Computed properties of PdPt5NiSn (Pmmm)

This crystal was built from Pd6NiGa (Cmmm) by replacing Ga by Sn, then replacing 83.3% of the Pd by Pt in an ordered pattern.

We optimised the atoms and lattice with plane-wave r2SCAN in VASP, keeping the symmetry. For comparison we relaxed it with the machine-learned potential SevenNet-0 and SOGGA (VASP).

Computing times, on virtual CPUs of a shared Intel Xeon server
Method | k-points | One run
r2SCAN (VASP) | 7×7×9 | not given
r2SCAN (GPAW) | 7×7×9 | 6.6 min on 8 CPUs
SOGGA (VASP) | 7×7×9 | not given
SevenNet-0 | n/a | under 1 s on 1 CPU
One run is the wall time to compute the 8-atom cell from scratch, at fixed geometry with those k-points, plus any analysis of its bands, orbitals and charges, which differs between methods.

The properties listed below are for a state with no moment on Ni. SOGGA is a GGA for solids, which keeps the gradient expansion to second order. The density of states is a broadened average over interpolated bands, and can be 20% or more from the value at the Fermi level itself. A review of the runs doubts the density of states, as the average over energy may be far from the value at the Fermi level itself, and can even change the other way.

The crystal is orthorhombic (Pmmm). Its primitive cell in JSON:
{"lattice_angstrom": [[3.9181, -3.9181, 0.0], [3.9779, 3.9779, 0.0], [0.0, 0.0, 3.9132]], "species": ["Ni", "Sn", "Pd", "Pt", "Pt", "Pt", "Pt", "Pt"], "fractional": [[0.0, 0.0, 0.0], [0.5, 0.5, 0.0], [0.0, 0.5, 0.0], [0.5, 0.0, 0.0], [0.2435, 0.2426, 0.5], [0.7565, 0.7574, 0.5], [0.7565, 0.2426, 0.5], [0.2435, 0.7574, 0.5]]}

Formation energy (eV/atom): r2SCAN gives −0.190, SevenNet-0 gives −0.214, SOGGA gives −0.214
Volume per atom (Å³): r2SCAN gives 15.25, SevenNet-0 gives 15.66, SOGGA gives 14.77
Bulk modulus (GPa): SevenNet-0 gives 203
Density of states within 0.4 eV of E_F (states/eV per atom): r2SCAN gives 1.18, SOGGA gives 1.20

It has no band gap in r2SCAN, and the states at the Fermi level are mainly Pt d and Ni d.

At 0 K, SevenNet-0 finds no imaginary vibration in a supercell of 64 atoms.